Relaxed structures: Ba2GaVO6

In Ba2GaVO6, every V atom was replaced by P, Nb, Sb or Ta. Each began in the structure of Ba2GaVO6, and the atoms and the lattice relaxed within its symmetry.

Ba2GaPO6 (Pmm2), held on the lattice of Ba2GaVO6, relaxed in PBE:
{"group": "Pmm2", "cell": {"a": 3.912, "b": 8.046, "c": 4.172}, "sites": [["Ba", "2g", 0, 0.2553, 0.9458], ["Ga", "1c", 0.5, 0, 0.4452], ["O", "1a", 0, 0, 0.4617], ["O", "1b", 0, 0.5, 0.4455], ["O", "1c", 0.5, 0, 0.9648], ["O", "1d", 0.5, 0.5, 0.0219], ["O", "2h", 0.5, 0.3095, 0.4989], ["P", "1d", 0.5, 0.5, 0.3912]]}
